Relaxed structures from a DFT study of Na on Si's site in Si3N4 (P63/m)

They can include metastable forms and reference structures, such as a clean host or a free molecule. Learned potentials proposed many of the starting structures, and made any amorphous part.

A periodic cell (N96NaSi71, charge +2, atomic moments summing to 0.7 μB), relaxed in r2SCAN:
168
Lattice="0 13.1731 0 11.4083 6.5866 0 -3.8028 6.5866 -11.6244" pbc="T T T"
N -2.589 8.513 -10.897
N 3.745 10.932 -10.903
N 0.968 11.024 -10.899
Si 5.326 11.541 -10.9
Si -2.383 11.668 -10.897
Si 2.387 12.014 -10.899
Na 7.581 13.068 -10.893
N 5.185 13.295 -10.897
N -2.357 13.406 -10.893
N 1.403 15.139 -10.896
N 7.395 15.432 -10.898
Si -0.188 15.823 -10.89
N 0.048 17.542 -10.892
N 4.973 17.534 -10.895
N -2.766 17.568 -10.899
Si 1.632 18.243 -10.897
Si -1.315 18.557 -10.898
Si 6.426 18.574 -10.897
N 1.375 19.962 -10.903
N 5.17 21.726 -10.9
Si 3.563 22.387 -10.906
N 6.724 15.183 -9.652
N -1.462 6.369 -9.463
N -0.043 8.784 -9.485
Si 0.15 10.516 -9.464
N -1.472 11.159 -9.478
N 6.25 11.205 -9.464
Si 5.14 14.28 -9.487
N 3.833 15.373 -9.458
Si 4.067 17.098 -9.459
N 2.479 17.807 -9.452
Si 6.012 21.257 -9.451
Si -1.605 8.098 -9.416
N 2.763 8.746 -9.444
N 2.409 12.966 -9.448
Si -2.405 14.327 -9.434
Si 2.223 14.692 -9.438
N -1.006 15.352 -9.432
N 6.228 19.54 -9.448
Si 1.359 20.911 -9.449
N 7.606 21.933 -9.446
Si 7.83 23.625 -9.436
Si 7.433 15.837 -8.06
N 7.586 17.544 -8.102
Si -1.381 5.415 -7.984
N -2.427 8.53 -7.987
Si 3.589 9.248 -7.996
N 0.977 11.007 -8.017
N 3.801 10.972 -8.007
Si 5.398 11.64 -7.995
Si -2.227 11.652 -8.003
Si 2.406 12.005 -7.999
N -2.382 13.373 -7.982
N 5.247 13.383 -8.023
N 1.388 15.146 -7.99
Si -0.2 15.846 -7.973
N 0.012 17.566 -8.001
N 4.839 17.558 -7.986
Si 1.61 18.242 -7.997
Si 6.214 18.602 -7.998
N 1.387 19.964 -7.999
N 5.175 21.714 -8.001
N 8.625 24.157 -7.992
N -0.004 8.776 -6.554
Si 5.187 14.329 -6.557
N 6.594 15.347 -6.615
N -1.413 6.365 -6.537
Si 1.383 7.739 -6.54
Si -1.585 8.087 -6.524
N 2.783 8.76 -6.54
Si 0.193 10.496 -6.549
Si 7.814 10.485 -6.534
N -1.402 11.185 -6.549
N 6.232 11.199 -6.545
N 2.393 12.954 -6.546
Si 2.209 14.679 -6.535
N -1.012 15.349 -6.514
N 3.801 15.357 -6.543
Si 4.009 17.075 -6.535
N 2.43 17.79 -6.537
N 6.201 19.538 -6.543
Si 8.994 20.911 -6.525
Si 6.015 21.266 -6.544
N 7.607 21.943 -6.539
N -0.001 4.383 -5.055
Si 1.589 5.067 -5.082
Si -1.386 5.417 -5.078
N 1.411 6.79 -5.087
N 5.181 8.544 -5.089
Si 3.598 9.252 -5.085
N 1.007 10.994 -5.098
N 3.806 10.971 -5.083
N 8.624 10.981 -5.082
Si 5.397 11.652 -5.087
Si 2.418 12.003 -5.093
N 5.222 13.38 -5.104
N 1.371 15.128 -5.079
N 8.972 15.126 -5.089
Si 7.393 15.841 -5.122
N 4.81 17.574 -5.077
N 7.6 17.557 -5.117
Si 9.191 18.237 -5.087
Si 6.213 18.593 -5.086
N 9.031 19.965 -5.066
Si -0.208 15.842 -5.049
N 6.584 15.35 -3.659
N -1.008 2.173 -3.557
N 2.403 4.6 -3.619
N 6.195 6.366 -3.629
Si 1.387 7.739 -3.633
Si 6.016 8.093 -3.636
N -0.003 8.772 -3.636
N 2.79 8.761 -3.626
N 7.608 8.77 -3.621
Si 0.205 10.488 -3.644
Si 7.816 10.487 -3.628
N 6.239 11.207 -3.631
N 2.391 12.952 -3.633
N 10.002 12.953 -3.626
Si 5.185 14.325 -3.645
Si 2.219 14.673 -3.645
Si 9.813 14.68 -3.63
N 3.799 15.362 -3.623
Si 3.995 17.081 -3.624
N 10.027 17.78 -3.632
Si 8.993 20.915 -3.613
N 4.78 4.419 -2.157
Si 1.576 5.066 -2.166
Si 6.207 5.42 -2.176
N 1.417 6.786 -2.178
N 5.195 8.56 -2.177
Si 3.606 9.259 -2.177
N 1.016 10.986 -2.184
N 3.817 10.98 -2.155
N 8.644 10.97 -2.178
Si 5.414 11.656 -2.173
Si 2.423 12.001 -2.187
Si 10.018 12.016 -2.17
N 5.193 13.379 -2.184
N 1.377 15.118 -2.183
N 8.974 15.127 -2.176
Si 7.389 15.835 -2.195
N 7.601 17.558 -2.177
Si 9.198 18.225 -2.179
Si -0.171 2.664 -2.111
N -0.019 4.371 -2.07
N 9.051 19.968 -2.148
Si 2.198 14.685 -0.754
Si 3.952 3.929 -0.71
N 2.331 4.572 -0.691
N 6.213 6.379 -0.726
Si 1.398 7.741 -0.727
Si 8.945 7.692 -0.685
Si 6.028 8.105 -0.73
N -0.001 8.761 -0.728
N 2.797 8.765 -0.721
N 7.638 8.786 -0.708
Si 0.224 10.453 -0.739
Si 7.871 10.511 -0.706
N 6.283 11.221 -0.717
N 2.342 12.956 -0.707
N 10.03 12.954 -0.722
Si 5.162 14.325 -0.733
Si 9.814 14.671 -0.725
N 6.565 15.333 -0.744
N 3.76 15.37 -0.691
N 10.05 17.789 -0.711
N 10.527 8.597 -0.52

A periodic cell (N48NaSi35, charge -3), relaxed in r2SCAN:
84
Lattice="3.8028 -6.5866 5.8122 -7.6055 0 5.8122 -3.8028 -6.5866 -5.8122" pbc="T T T"
N -2.805 -8.72 -2.183
N -6.304 -6.411 -2.154
N -2.372 -4.551 -2.194
N -1.125 -11.059 -0.871
Si -3.581 -9.255 -0.718
N -5.186 -8.545 -0.733
N -9.015 -6.769 -0.736
N -1.458 -6.751 -0.737
Si -6.184 -5.413 -0.746
Si -1.585 -5.039 -0.745
N -4.752 -4.454 -0.707
N -1.372 -1.917 -0.733
Na -0.139 -12.463 0.707
N -7.598 -8.757 0.703
N -2.821 -8.704 0.719
N 0.011 -8.635 0.737
Si -6.003 -8.084 0.728
Si -1.338 -7.754 0.723
Si -8.96 -7.697 0.729
N -6.192 -6.361 0.731
N -2.385 -4.556 0.728
Si -3.988 -3.915 0.715
N -3.819 -2.191 0.731
Si -2.248 -1.497 0.714
Si -9.141 -5 2.143
Si -2.454 -11.981 2.207
Si -5.424 -11.627 2.189
N -3.85 -10.956 2.151
Si -3.583 -9.25 2.163
N -5.184 -8.539 2.181
N -9.006 -6.769 2.192
N -1.471 -6.756 2.186
Si -6.193 -5.417 2.187
Si 1.415 -5.41 2.171
Si -1.577 -5.051 2.178
N -7.524 -4.356 2.241
N -4.777 -4.422 2.172
N 0.014 -4.363 2.177
Si 0.21 -2.65 2.184
Si -7.39 -2.645 2.18
N -1.378 -1.93 2.168
N -1.098 -11.095 2.322
N -6.214 -11.169 3.641
Si -0.215 -10.529 3.561
N -7.611 -8.762 3.617
N -2.792 -8.723 3.616
Si -6.022 -8.105 3.648
Si 1.557 -8.106 3.597
Si -8.983 -7.721 3.647
Si -1.372 -7.734 3.608
N -6.174 -6.366 3.638
N 1.295 -6.403 3.586
N -2.424 -4.583 3.631
Si -4.006 -3.894 3.62
N -3.811 -2.189 3.604
N -6.579 -2.142 3.639
Si -2.227 -1.507 3.635
Si -5.176 -1.124 3.631
Si -7.839 -10.498 3.704
N -0.016 -8.794 3.664
N -3.722 -10.941 5.021
Si 1.346 -5.397 5.035
Si -5.338 -11.584 5.114
Si -3.585 -9.232 5.068
N -5.15 -8.521 5.078
N -1.435 -6.781 5.078
Si -6.201 -5.41 5.092
Si -1.613 -5.056 5.087
N -7.587 -4.362 5.104
N -4.818 -4.36 5.064
N -0.053 -4.372 5.08
Si -7.399 -2.646 5.081
N -6.008 -11.147 6.535
N -2.777 -8.749 6.534
Si -6.068 -8.117 6.535
Si -1.389 -7.724 6.53
N 1.339 -6.374 6.528
N -6.088 -6.324 6.527
N -2.456 -4.615 6.532
Si -4.02 -3.888 6.538
N -6.601 -2.106 6.539
N -5.145 -8.513 7.994
N -1.432 -6.775 7.983
N -4.809 -4.365 7.975

A periodic cell (N48NaSi35, charge -2, atomic moments summing to 0.7 μB), relaxed in r2SCAN:
84
Lattice="3.8028 -6.5866 5.8122 -7.6055 0 5.8122 -3.8028 -6.5866 -5.8122" pbc="T T T"
N -2.809 -8.714 -2.184
N -2.395 -4.596 -2.188
Si -4.031 -3.959 -2.16
N -6.266 -6.453 -2.146
N -1.304 -10.917 -1.043
N -8.971 -6.817 -0.753
Si -3.562 -9.316 -0.731
N -5.165 -8.587 -0.724
N -1.441 -6.765 -0.734
Si -6.174 -5.439 -0.743
Si -1.58 -5.04 -0.736
N -1.367 -1.962 -0.735
N -4.749 -4.46 -0.648
Na -0.329 -10.637 0.728
N -7.585 -8.771 0.718
N -2.789 -8.763 0.727
N 0.047 -8.528 0.716
Si -5.989 -8.106 0.725
Si -8.963 -7.714 0.725
Si -1.43 -7.691 0.727
N -6.173 -6.384 0.734
N -2.373 -4.586 0.744
N -3.785 -2.198 0.716
Si -2.2 -1.492 0.722
Si -3.968 -3.921 0.752
N -3.881 -11.008 2.148
Si -2.474 -12.028 2.23
Si -3.574 -9.315 2.18
N -5.168 -8.569 2.181
N -8.956 -6.811 2.205
N -1.438 -6.776 2.197
Si -6.189 -5.437 2.183
Si -9.148 -5.07 2.154
Si -1.555 -5.051 2.192
N -4.782 -4.431 2.182
N 0.032 -4.376 2.195
Si -7.375 -2.69 2.184
Si 0.224 -2.654 2.178
N -1.372 -1.978 2.171
N -7.538 -4.393 2.25
N -1.281 -10.962 2.502
N -6.245 -11.225 3.642
Si -7.84 -10.507 3.627
N -0.002 -8.804 3.598
N -2.809 -8.727 3.63
Si -5.986 -8.104 3.637
Si 1.585 -8.123 3.615
Si -1.386 -7.759 3.627
Si -8.986 -7.743 3.644
N -6.155 -6.379 3.644
N 1.333 -6.429 3.583
N -2.426 -4.63 3.631
Si -3.998 -3.919 3.617
N -6.573 -2.169 3.634
N -3.79 -2.224 3.598
Si -2.203 -1.549 3.642
Si -5.157 -1.167 3.625
N -7.583 -8.768 3.703
N -3.732 -10.98 5.01
Si 1.335 -5.432 5.031
Si -5.345 -11.663 5.099
Si -3.573 -9.278 5.077
N -5.141 -8.539 5.083
N -1.419 -6.816 5.084
Si -6.192 -5.403 5.081
Si -1.626 -5.094 5.093
N -7.585 -4.379 5.104
N -4.818 -4.364 5.052
N -0.072 -4.422 5.095
Si -7.382 -2.659 5.085
N -5.988 -11.248 6.532
N -2.768 -8.785 6.538
Si -5.934 -8.035 6.535
Si -1.374 -7.761 6.534
N 1.41 -6.365 6.531
N -6.066 -6.306 6.534
N -2.476 -4.667 6.526
Si -4.009 -3.892 6.505
N -6.577 -2.147 6.537
N -4.798 -4.357 7.931
N -5.144 -8.541 7.993
N -1.42 -6.813 7.98
Si -6.169 -5.396 8.005
Si -1.647 -5.087 7.993

A periodic cell (N48NaSi35, charge -2, atomic moments summing to 0.7 μB), relaxed in r2SCAN:
84
Lattice="3.8028 -6.5866 5.8122 -7.6055 0 5.8122 -3.8028 -6.5866 -5.8122" pbc="T T T"
N -2.799 -8.732 -2.18
N -2.396 -4.567 -2.183
N -6.277 -6.453 -2.14
N -1.232 -11 -1.021
Si -3.56 -9.31 -0.728
N -5.153 -8.577 -0.714
N -8.99 -6.805 -0.739
N -1.495 -6.744 -0.737
Si -6.191 -5.446 -0.735
Si -1.592 -5.02 -0.738
N -1.374 -1.962 -0.736
N -4.768 -4.463 -0.648
Na -0.349 -10.357 0.721
N -7.59 -8.772 0.711
N -2.752 -8.781 0.732
Si -5.992 -8.112 0.733
Si -8.97 -7.714 0.731
Si -1.457 -7.635 0.742
N -6.182 -6.391 0.74
N -2.383 -4.566 0.745
N -3.795 -2.199 0.731
Si -2.208 -1.501 0.724
N 0.08 -8.301 0.752
Si -3.987 -3.918 0.752
Si -2.453 -12.038 2.223
Si -5.431 -11.665 2.185
N -3.857 -11.007 2.153
Si -3.569 -9.314 2.188
N -5.158 -8.565 2.186
N -8.979 -6.801 2.204
N -1.53 -6.743 2.218
Si -6.202 -5.445 2.187
Si 1.418 -5.401 2.206
Si -9.177 -5.057 2.155
Si -1.579 -5.027 2.203
N -7.551 -4.399 2.243
N -4.791 -4.435 2.19
N 0.021 -4.377 2.192
Si -7.36 -2.698 2.196
Si 0.221 -2.655 2.182
N -1.373 -1.975 2.178
N -1.211 -11.027 2.464
N -6.229 -11.204 3.635
Si -7.836 -10.515 3.62
N -2.791 -8.752 3.633
N -0.02 -8.806 3.633
Si -6.001 -8.121 3.647
Si 1.566 -8.135 3.609
Si -8.981 -7.741 3.646
Si -1.389 -7.749 3.63
N -6.172 -6.388 3.647
N 1.304 -6.439 3.582
N -2.421 -4.587 3.65
Si -4.004 -3.91 3.624
N -6.562 -2.179 3.645
N -3.797 -2.215 3.612
Si -2.206 -1.547 3.649
Si -5.162 -1.154 3.636
Si -0.237 -10.544 3.655
N -7.594 -8.779 3.651
N -3.748 -10.987 5.031
Si 1.351 -5.448 5.041
Si -5.373 -11.648 5.111
Si -3.562 -9.289 5.08
N -5.123 -8.54 5.086
N -1.436 -6.807 5.09
Si -6.202 -5.403 5.07
Si -1.615 -5.081 5.099
N -7.589 -4.379 5.108
N -4.818 -4.38 5.057
N -0.051 -4.417 5.097
Si -7.388 -2.655 5.09
N -6.048 -11.217 6.539
N -2.764 -8.79 6.544
Si -5.889 -8.043 6.546
Si -1.377 -7.753 6.54
N 1.385 -6.382 6.535
N -6.065 -6.312 6.531
N -2.459 -4.642 6.533
Si -4.01 -3.895 6.51
N -6.581 -2.152 6.541
N -4.803 -4.384 7.928
N -5.117 -8.539 8.003
N -1.43 -6.807 7.988

A periodic cell (N48NaSi35, charge +3), relaxed in HSE06:
84
Lattice="3.8028 -6.5866 5.8122 -7.6055 0 5.8122 -3.8028 -6.5866 -5.8122" pbc="T T T"
Na -3.791 -6.432 -5.069
N -2.422 -4.537 -2.261
N -2.778 -8.749 -2.168
N -6.135 -6.341 -2.235
N -4.788 -4.351 -0.852
Si -3.645 -9.238 -0.759
N -1.5 -6.694 -0.754
Si -6.172 -5.402 -0.773
Si -1.603 -4.942 -0.792
N -5.192 -8.517 -0.744
N -8.964 -6.779 -0.728
N -1.361 -1.929 -0.74
N -1.104 -10.94 -0.447
N -0.664 -10.464 0.724
N -2.879 -8.684 0.724
Si -5.999 -8.063 0.726
Si -8.91 -7.71 0.733
Si -1.954 -7.314 0.715
N -6.135 -6.339 0.697
N -2.437 -4.59 0.698
Si -4.038 -3.897 0.664
N -3.834 -2.191 0.661
Si -2.254 -1.575 0.708
N -7.569 -8.757 0.77
N -1.107 -10.934 1.893
Si -2.55 -12.034 2.136
Si -9.142 -5.027 2.117
N -1.355 -1.943 2.146
Si -5.455 -11.637 2.211
N -3.856 -10.943 2.165
Si -3.647 -9.24 2.206
N -5.205 -8.517 2.209
N -8.981 -6.785 2.205
N -1.483 -6.691 2.178
Si -6.185 -5.408 2.164
Si 1.411 -5.335 2.235
Si -1.595 -4.938 2.189
N -7.547 -4.371 2.205
N -4.801 -4.372 2.151
N 0.014 -4.345 2.176
Si -7.298 -2.693 2.204
Si 0.24 -2.638 2.172
N 0.024 -8.701 3.441
Si -0.182 -10.412 3.478
N -2.736 -8.764 3.594
Si 1.62 -8.044 3.612
Si -8.991 -7.718 3.648
Si -1.38 -7.699 3.598
N -6.184 -6.331 3.644
N -2.433 -4.547 3.638
Si -4.021 -3.852 3.626
N -6.535 -2.154 3.647
N -3.78 -2.151 3.594
Si -2.2 -1.489 3.606
Si -5.15 -1.117 3.635
N -6.247 -11.193 3.696
Si -6.013 -8.042 3.666
N 1.438 -6.314 3.664
Si -7.781 -10.429 3.782
N -7.596 -8.725 3.847
N -3.741 -10.962 5.034
Si -5.34 -11.624 5.139
Si -3.504 -9.284 5.057
N -5.067 -8.474 5.067
N -1.394 -6.761 5.056
Si 1.26 -5.441 5.134
Si -6.214 -5.347 5.063
Si -1.644 -5.039 5.094
N -0.044 -4.355 5.108
N -7.606 -4.341 5.094
N -4.823 -4.336 5.104
Si -7.361 -2.636 5.08
N -6.129 -11.242 6.534
N -2.789 -8.705 6.531
Si -5.393 -7.788 6.542
Si -1.376 -7.694 6.526
N 1.358 -6.424 6.535
N -6.574 -2.096 6.538
N -6.119 -6.292 6.561
N -2.469 -4.627 6.559
Si -4.015 -3.868 6.588
N -5.058 -8.461 8.018
N -1.388 -6.761 7.988
N -4.808 -4.316 8.104

A periodic cell (N48NaSi35, charge +2, net moment 1 μB), relaxed in HSE06:
84
Lattice="3.8028 -6.5866 5.8122 -7.6055 0 5.8122 -3.8028 -6.5866 -5.8122" pbc="T T T"
Na -3.833 -6.64 -5.079
N -2.767 -8.722 -2.179
Si -5.998 -8.044 -2.175
N -6.185 -6.302 -2.206
N -2.433 -4.574 -2.167
N -4.838 -4.35 -0.808
Si -3.542 -9.177 -0.697
N -5.136 -8.473 -0.72
N -9.071 -6.735 -0.712
N -1.379 -6.741 -0.721
Si -6.247 -5.356 -0.744
Si -1.589 -5.027 -0.706
N -1.384 -1.911 -0.721
N -0.875 -11.082 -0.512
N -0.213 -10.881 0.728
N -2.642 -8.731 0.738
Si -5.982 -8.029 0.727
Si -8.928 -7.717 0.725
Si -1.174 -7.708 0.734
N -6.22 -6.306 0.71
N -2.443 -4.552 0.723
Si -4.049 -3.888 0.694
N -3.867 -2.172 0.698
Si -2.287 -1.563 0.725
N -7.566 -8.732 0.753
N -0.88 -11.088 1.964
Si -2.468 -11.994 2.139
N -7.656 -4.32 2.139
Si -5.375 -11.587 2.168
N -3.774 -10.898 2.176
Si -3.553 -9.168 2.169
N -5.154 -8.479 2.18
N -9.067 -6.735 2.164
N -1.376 -6.738 2.182
Si -6.247 -5.359 2.169
Si 1.397 -5.355 2.2
Si -9.217 -5.004 2.212
Si -1.599 -5.02 2.176
N -4.844 -4.345 2.17
N -0.004 -4.345 2.189
Si 0.222 -2.654 2.19
N -1.357 -1.895 2.164
N -0.025 -8.73 3.539
N -6.218 -11.144 3.626
Si -0.18 -10.441 3.565
Si -6.013 -8.027 3.636
Si 1.575 -8.044 3.624
Si -8.995 -7.678 3.645
Si -1.406 -7.673 3.632
N -6.211 -6.306 3.626
N -2.425 -4.547 3.628
Si -4.015 -3.845 3.629
N -6.629 -2.102 3.61
N -3.799 -2.119 3.636
Si -5.203 -1.101 3.62
Si -7.771 -10.429 3.701
N -7.614 -8.721 3.717
N -2.808 -8.697 3.658
N 1.449 -6.305 3.665
Si -5.411 -11.591 5.061
N -3.848 -10.907 5.116
Si -3.658 -9.173 5.101
N -5.276 -8.518 5.118
N -1.389 -6.723 5.083
Si -6.211 -5.357 5.088
Si 1.337 -5.407 5.13
Si -1.585 -4.994 5.078
N -7.613 -4.341 5.076
N -4.819 -4.323 5.098
N 0.027 -4.315 5.106
Si -7.398 -2.647 5.069
N -6.409 -11.176 6.542
N -2.838 -8.67 6.537
Si -6.197 -8.011 6.538
Si -1.422 -7.677 6.532
N 1.381 -6.394 6.541
N -2.413 -4.556 6.541
N -6.578 -2.122 6.533
N -6.15 -6.271 6.553
Si -4.001 -3.863 6.568
Si -3.66 -9.175 7.969
N -5.282 -8.525 7.96
N -1.397 -6.726 7.989
N -4.808 -4.328 8.067

A periodic cell (N48NaSi35, charge +1), relaxed in HSE06:
84
Lattice="3.8028 -6.5866 5.8122 -7.6055 0 5.8122 -3.8028 -6.5866 -5.8122" pbc="T T T"
Na -3.847 -6.553 -5.079
N -2.772 -8.713 -2.181
Si -6.001 -8.043 -2.172
N -6.2 -6.31 -2.198
N -2.429 -4.571 -2.172
N -4.836 -4.363 -0.802
Si -3.535 -9.186 -0.697
N -5.134 -8.479 -0.718
N -9.048 -6.744 -0.719
N -1.376 -6.739 -0.723
Si -6.253 -5.36 -0.743
Si -1.589 -5.025 -0.719
N -1.395 -1.911 -0.725
N -0.875 -11.126 -0.551
N -0.216 -10.65 0.729
N -2.634 -8.732 0.738
Si -5.983 -8.034 0.729
Si -8.931 -7.713 0.726
Si -1.15 -7.711 0.733
N -6.219 -6.311 0.714
N -2.439 -4.554 0.721
Si -4.046 -3.894 0.69
N -3.869 -2.176 0.699
Si -2.291 -1.548 0.724
N -7.568 -8.737 0.752
N -0.88 -11.133 2.003
Si -2.435 -11.987 2.14
Si -5.37 -11.589 2.179
N -3.77 -10.906 2.176
Si -3.548 -9.18 2.168
N -5.152 -8.484 2.18
N -9.041 -6.743 2.17
N -1.38 -6.737 2.183
Si -6.25 -5.361 2.173
Si 1.399 -5.353 2.2
Si -9.231 -5.004 2.185
Si -1.594 -5.022 2.173
N -4.837 -4.355 2.17
N -7.651 -4.323 2.15
N -0.002 -4.338 2.184
Si 0.217 -2.642 2.188
N -1.365 -1.894 2.165
Si -0.198 -10.465 3.542
N -0.037 -8.741 3.536
N -6.213 -11.143 3.63
Si -6.017 -8.038 3.639
Si 1.559 -8.049 3.618
Si -8.987 -7.681 3.644
Si -1.409 -7.679 3.631
N -6.206 -6.311 3.629
N -2.419 -4.551 3.629
Si -4.01 -3.851 3.627
N -6.633 -2.099 3.61
N -3.798 -2.128 3.632
Si -5.199 -1.103 3.621
Si -7.784 -10.45 3.726
N -7.614 -8.731 3.722
N -2.816 -8.694 3.66
N 1.427 -6.313 3.654
Si -5.426 -11.592 5.087
N -3.846 -10.911 5.113
Si -3.664 -9.18 5.103
N -5.278 -8.517 5.122
N -1.4 -6.73 5.083
Si -6.209 -5.355 5.088
Si 1.373 -5.4 5.126
Si -1.575 -4.999 5.081
N -7.609 -4.335 5.079
N -4.813 -4.324 5.097
N 0.033 -4.322 5.102
Si -7.407 -2.637 5.068
N -6.38 -11.218 6.541
N -2.842 -8.673 6.539
Si -6.216 -8.008 6.538
Si -1.424 -7.682 6.534
N 1.357 -6.394 6.539
N -2.408 -4.56 6.543
N -6.59 -2.104 6.531
N -6.137 -6.262 6.551
Si -3.995 -3.868 6.573
Si -3.668 -9.18 7.969
N -5.289 -8.526 7.958
N -1.404 -6.731 7.989
N -4.805 -4.33 8.065

A periodic cell (N48NaSi35, net moment 3 μB), relaxed in HSE06:
84
Lattice="3.8028 -6.5866 5.8122 -7.6055 0 5.8122 -3.8028 -6.5866 -5.8122" pbc="T T T"
Na -3.856 -6.135 -5.144
N -2.808 -8.731 -2.186
N -6.223 -6.37 -2.183
N -2.384 -4.566 -2.169
N -1.03 -11.101 -0.784
Si -3.597 -9.256 -0.731
N -5.182 -8.531 -0.735
N -9.045 -6.761 -0.733
N -1.451 -6.76 -0.736
Si -6.189 -5.406 -0.734
Si -1.578 -5.039 -0.715
N -4.779 -4.418 -0.713
N -1.377 -1.923 -0.738
N -7.599 -8.755 0.728
N -2.82 -8.723 0.72
Si -6.009 -8.08 0.721
Si -8.958 -7.719 0.722
Si -1.422 -7.713 0.716
N -6.2 -6.354 0.722
N -2.407 -4.567 0.731
Si -4.002 -3.902 0.731
N -3.829 -2.186 0.711
Si -2.255 -1.518 0.71
N -0.004 -8.671 0.831
Si -2.518 -12.02 2.159
Si -5.422 -11.62 2.16
N -3.834 -10.937 2.155
Si -3.613 -9.223 2.169
N -5.198 -8.525 2.183
N -9.051 -6.771 2.181
N -1.442 -6.763 2.17
Si -6.195 -5.416 2.182
Si 1.406 -5.398 2.179
Si -9.13 -5.031 2.217
Si -1.581 -5.037 2.178
N -7.556 -4.354 2.203
N -4.802 -4.398 2.18
N 0.008 -4.364 2.165
Si 0.208 -2.658 2.175
Si -7.39 -2.633 2.174
N -1.374 -1.927 2.158
N -1.009 -11.223 2.334
N -6.211 -11.153 3.615
Si -0.178 -10.489 3.634
N -0.015 -8.776 3.587
N -2.786 -8.738 3.615
Si -6.036 -8.086 3.641
Si 1.576 -8.079 3.606
Si -9.005 -7.729 3.644
Si -1.387 -7.715 3.612
N -6.195 -6.356 3.633
N 1.317 -6.385 3.596
N -2.426 -4.581 3.623
Si -4.007 -3.879 3.628
N -3.806 -2.162 3.618
N -6.589 -2.142 3.63
Si -2.211 -1.508 3.626
Si -5.19 -1.126 3.62
Si -7.843 -10.51 3.709
N -7.624 -8.762 3.701
Si -5.335 -11.606 5.028
N -3.752 -10.939 5.045
Si 1.373 -5.391 5.042
Si -3.591 -9.22 5.07
N -5.178 -8.529 5.079
N -1.431 -6.777 5.071
Si -6.206 -5.399 5.086
Si -1.604 -5.048 5.075
N -7.593 -4.362 5.092
N -4.822 -4.358 5.072
N -0.029 -4.372 5.079
Si -7.4 -2.65 5.076
N -5.951 -11.065 6.532
N -2.788 -8.737 6.528
Si -6.001 -8.068 6.534
Si -1.392 -7.713 6.526
N 1.353 -6.382 6.516
N -6.131 -6.328 6.532
N -2.444 -4.598 6.519
Si -4.019 -3.89 6.542
N -6.609 -2.098 6.531
N -5.162 -8.518 7.989
N -1.417 -6.763 7.98
N -4.811 -4.364 7.989

A periodic cell (N48NaSi35, charge -1, net moment 2 μB), relaxed in HSE06:
84
Lattice="3.8028 -6.5866 5.8122 -7.6055 0 5.8122 -3.8028 -6.5866 -5.8122" pbc="T T T"
N -2.808 -8.722 -2.189
N -6.229 -6.38 -2.187
N -2.367 -4.556 -2.186
N -1.123 -11.036 -0.819
Si -3.593 -9.264 -0.737
N -5.181 -8.535 -0.738
N -9.006 -6.759 -0.736
N -1.46 -6.754 -0.739
Si -6.187 -5.399 -0.743
Si -1.575 -5.033 -0.736
N -4.758 -4.426 -0.71
N -1.368 -1.919 -0.735
Na -0.095 -12.612 0.646
N -7.596 -8.755 0.725
N -2.819 -8.728 0.717
Si -6.009 -8.077 0.718
Si -8.951 -7.695 0.726
Si -1.424 -7.714 0.705
N -6.187 -6.352 0.718
N -2.391 -4.567 0.73
Si -3.991 -3.912 0.733
N -3.821 -2.193 0.716
Si -2.25 -1.514 0.709
N 0.001 -8.638 0.832
N -3.858 -10.942 2.145
Si -9.147 -4.996 2.132
Si -2.544 -12.023 2.163
Si -5.445 -11.622 2.188
Si -3.612 -9.232 2.166
N -5.195 -8.527 2.178
N -9.008 -6.763 2.187
N -1.433 -6.768 2.167
Si -6.198 -5.413 2.184
Si 1.413 -5.405 2.173
Si -1.571 -5.04 2.178
N -7.535 -4.356 2.232
N -4.788 -4.409 2.179
N 0.017 -4.364 2.17
Si -7.376 -2.651 2.18
Si 0.217 -2.652 2.172
N -1.373 -1.935 2.156
N -1.062 -11.209 2.371
N -6.222 -11.166 3.646
Si -0.163 -10.502 3.633
N -0.009 -8.786 3.607
N -2.788 -8.733 3.608
Si -6.031 -8.094 3.642
Si 1.581 -8.09 3.605
Si -8.997 -7.715 3.633
Si -1.38 -7.728 3.611
N -6.182 -6.363 3.635
N 1.312 -6.395 3.589
N -2.428 -4.593 3.622
Si -4.008 -3.887 3.628
N -3.801 -2.173 3.612
N -6.577 -2.136 3.635
Si -2.209 -1.512 3.623
Si -5.176 -1.118 3.632
Si -7.849 -10.505 3.72
N -7.62 -8.757 3.699
N -3.732 -10.941 5.018
Si 1.343 -5.386 5.029
Si -5.352 -11.576 5.119
Si -3.577 -9.237 5.069
N -5.162 -8.532 5.073
N -1.431 -6.785 5.071
Si -6.203 -5.407 5.086
Si -1.621 -5.058 5.083
N -7.585 -4.364 5.104
N -4.82 -4.361 5.074
N -0.059 -4.374 5.077
Si -7.388 -2.65 5.078
N -6.054 -11.132 6.537
N -2.782 -8.738 6.531
Si -5.986 -8.096 6.531
Si -1.387 -7.72 6.528
N 1.334 -6.38 6.514
N -6.121 -6.343 6.53
N -2.458 -4.616 6.53
Si -4.022 -3.886 6.545
N -6.599 -2.096 6.531
N -5.143 -8.514 7.994
N -1.405 -6.765 7.982
N -4.811 -4.367 7.988
